Relaxed structures: Ti3Ga

In Ti3Ga, every Ga atom was replaced by Co, Zn, Sn or Pt. Each began in the structure of Ti3Ga, and the atoms and the lattice relaxed within its symmetry.

Ti3Co (P63/mmc), unstable to distortion according to a learned potential, relaxed in r2SCAN:
{"group": "P6_3/mmc", "cell": {"a": 5.545, "c": 4.461}, "sites": [["Co", "2d", "1/3", "2/3", 0.75], ["Ti", "6h", 0.1757, 0.3514, 0.25]]}

Ti3Co (P63/mmc), unstable to distortion according to a learned potential, relaxed in PBEsol:
{"group": "P6_3/mmc", "cell": {"a": 5.475, "c": 4.461}, "sites": [["Co", "2d", "1/3", "2/3", 0.75], ["Ti", "6h", 0.1749, 0.3497, 0.25]]}

Ti3Co (P63/mmc), unstable to distortion according to a learned potential, relaxed in HSE06:
{"group": "P6_3/mmc", "cell": {"a": 5.394, "c": 4.682}, "sites": [["Co", "2d", "1/3", "2/3", 0.75], ["Ti", "6h", 0.174, 0.348, 0.25]]}

Ti3Co (P63/mmc), unstable to distortion according to a learned potential, relaxed in HSE12s (doubtful: it relaxed to a cell whose proportions differ from the given one's by over 8%):
{"group": "P6_3/mmc", "cell": {"a": 5.376, "c": 4.7}, "sites": [["Co", "2d", "1/3", "2/3", 0.75], ["Ti", "6h", 0.1736, 0.3473, 0.25]]}

Ti3Zn (P63/mmc), relaxed in PBEsol:
{"group": "P6_3/mmc", "cell": {"a": 5.59, "c": 4.626}, "sites": [["Ti", "6h", 0.1706, 0.3413, 0.25], ["Zn", "2d", "1/3", "2/3", 0.75]]}

Ti3Zn (P63/mmc), relaxed in HSE06:
{"group": "P6_3/mmc", "cell": {"a": 5.669, "c": 4.664}, "sites": [["Ti", "6h", 0.1713, 0.3427, 0.25], ["Zn", "2d", "1/3", "2/3", 0.75]]}

Ti3Zn (P63/mmc), relaxed in HSE12s:
{"group": "P6_3/mmc", "cell": {"a": 5.678, "c": 4.665}, "sites": [["Ti", "6h", 0.171, 0.342, 0.25], ["Zn", "2d", "1/3", "2/3", 0.75]]}

Ti3Pt (P63/mmc), unstable to distortion according to a learned potential, relaxed in PBEsol:
{"group": "P6_3/mmc", "cell": {"a": 5.531, "c": 4.756}, "sites": [["Pt", "2d", "1/3", "2/3", 0.75], ["Ti", "6h", 0.1722, 0.3444, 0.25]]}

Ti3Pt (P63/mmc), unstable to distortion according to a learned potential, relaxed in HSE06:
{"group": "P6_3/mmc", "cell": {"a": 5.562, "c": 4.817}, "sites": [["Pt", "2d", "1/3", "2/3", 0.75], ["Ti", "6h", 0.1736, 0.3471, 0.25]]}

Ti3Pt (P63/mmc), unstable to distortion according to a learned potential, relaxed in HSE12s:
{"group": "P6_3/mmc", "cell": {"a": 5.559, "c": 4.812}, "sites": [["Pt", "2d", "1/3", "2/3", 0.75], ["Ti", "6h", 0.1736, 0.3473, 0.25]]}

Ti3Co (P63/mmc), held on the lattice of Ti3Ga, relaxed in r2SCAN:
{"group": "P6_3/mmc", "cell": {"a": 5.682, "c": 4.623}, "sites": [["Co", "2d", "1/3", "2/3", 0.75], ["Ti", "6h", 0.1758, 0.3516, 0.25]]}

Ti3Co (P63/mmc), held on the lattice of Ti3Ga, relaxed in PBEsol:
{"group": "P6_3/mmc", "cell": {"a": 5.621, "c": 4.595}, "sites": [["Co", "2d", "1/3", "2/3", 0.75], ["Ti", "6h", 0.1752, 0.3504, 0.25]]}

Ti3Co (P63/mmc), held on the lattice of Ti3Ga, relaxed in HSE06:
{"group": "P6_3/mmc", "cell": {"a": 5.685, "c": 4.607}, "sites": [["Co", "2d", "1/3", "2/3", 0.75], ["Ti", "6h", 0.176, 0.352, 0.25]]}

Ti3Co (P63/mmc), held on the lattice of Ti3Ga, relaxed in HSE12s:
{"group": "P6_3/mmc", "cell": {"a": 5.685, "c": 4.608}, "sites": [["Co", "2d", "1/3", "2/3", 0.75], ["Ti", "6h", 0.1762, 0.3525, 0.25]]}
